Relaxed structures: Si4C3Ge

The amount of B in Si4C3Ge was varied, by putting it in place of one C atom (site 3 of 3) in cells of 32 and 16 atoms. In each cell the atoms and the lattice relaxed.

B substituting for C (site 3 of 3) in Si4C3Ge (Pm), 8.33% B, relaxed in PBEsol:
32
Lattice="-5.4503 0 -5.795 5.4687 0 -5.8122 5.4595 -6.3492 -0.0086" pbc="T T T"
C 0.637 -1.603 -10.579
C 3.409 -3.18 -9.687
Si -0.072 0 -9.665
Si 2.519 0 -8.056
Si 2.578 -3.141 -8.041
Si -2.827 0 -7.977
C 0.704 -3.171 -7.839
C 6.163 -3.179 -7.847
C 0.655 0 -7.813
Si 0.329 -4.767 -6.78
Si 5.773 -4.754 -6.762
Si 0.314 -1.595 -6.753
Si 5.789 -1.582 -6.789
Ge 3.486 -4.698 -6.682
Ge -1.973 -1.651 -6.674
Ge 3.498 -1.548 -6.691
C 6.176 -4.752 -4.778
C 0.628 -4.746 -4.775
C 0.716 -1.598 -4.769
Si 8.102 -4.76 -4.611
Si 2.571 -4.734 -4.62
Si -2.889 -1.615 -4.611
Si 2.643 -1.589 -4.603
Si -0.078 -3.161 -3.871
C 3.4 -3.169 -3.884
Si 5.381 -3.188 -3.88
B -2.029 0 -3.914
Si -0.016 0 -3.863
C 3.405 0 -3.862
Si 2.569 -3.208 -2.238
C 0.757 0 -2.014
Ge 3.489 -4.801 -0.888

B substituting for C (site 3 of 3) in Si4C3Ge (Pm), 16.7% B, relaxed in PBEsol:
16
Lattice="-5.5169 3.1737 0.0019 5.5169 3.1737 -0.0019 0.0021 -3.1737 -5.796" pbc="T T T"
C 0.68 -1.586 -4.778
C 0.68 1.586 -4.778
Si -2.902 1.613 -4.6
Si 2.615 1.561 -4.602
B -2.038 0 -3.932
Si -0.034 0 -3.869
Si -0.091 3.174 -3.871
C 3.418 0 -3.834
Si 2.515 3.174 -2.295
Si -2.872 3.174 -2.155
C 0.769 0 -2.003
C 0.652 3.174 -2.01
Si 0.305 1.572 -0.952
Si 0.305 4.775 -0.952
Ge -1.992 1.486 -0.868
Ge 3.525 1.687 -0.87
